Orthorhombic HfZr2NbSi4 from first principles

This crystal was built from TiZr2TaSi4 (Pmm2; itself made from TiSi by substitution) by replacing Ti by Hf, then replacing Ta by Nb.

How was it computed?
Structure relaxed by PBEsol in the program GPAW. Relaxed separately: the machine-learned potential PET-OMAD-S.

Computing times, on virtual CPUs of a shared server
Method | k-points | One run
PBEsol (GPAW) | 10×5×8 | 3.3 min on 8 CPUs
PET-OMAD-S | n/a | under 1 s on 1 CPU
One run is the wall time to compute the 8-atom cell from scratch, at fixed geometry with those k-points, plus any analysis of its bands, orbitals and charges, which differs between methods.

A machine-learned potential finds that this structure, once disturbed, distorts and gains at least 129 meV per atom. The density of states is a broadened average over interpolated bands, and can be 20% or more from the value at the Fermi level itself.

Where are the atoms?
The crystal is orthorhombic (Pmmm). Its primitive cell in fractional coordinates:
a, b, c = 3.786, 7.612, 4.683 Å; α, β, γ = 90°, 90°, 90°
Si 0 0.7459 0.5508
Si 0 0.2541 0.5508
Si 0.5 0.2567 0.0508
Si 0.5 0.7433 0.0508
Hf 0.5 0.5 0.5508
Zr 0.5 0 0.5508
Zr 0 0 0.0508
Nb 0 0.5 0.0508

What is known of its stability?
At 0 K, PET-OMAD-S finds it unstable against strain.

What does the calculation predict?
Formation energy (eV/atom): PBEsol gives −0.554, PET-OMAD-S gives −0.552
Volume per atom (Å³): PBEsol gives 16.87, PET-OMAD-S gives 16.87
Density of states at E_F (states/eV per atom): PBEsol gives 0.50

It has no band gap in PBEsol.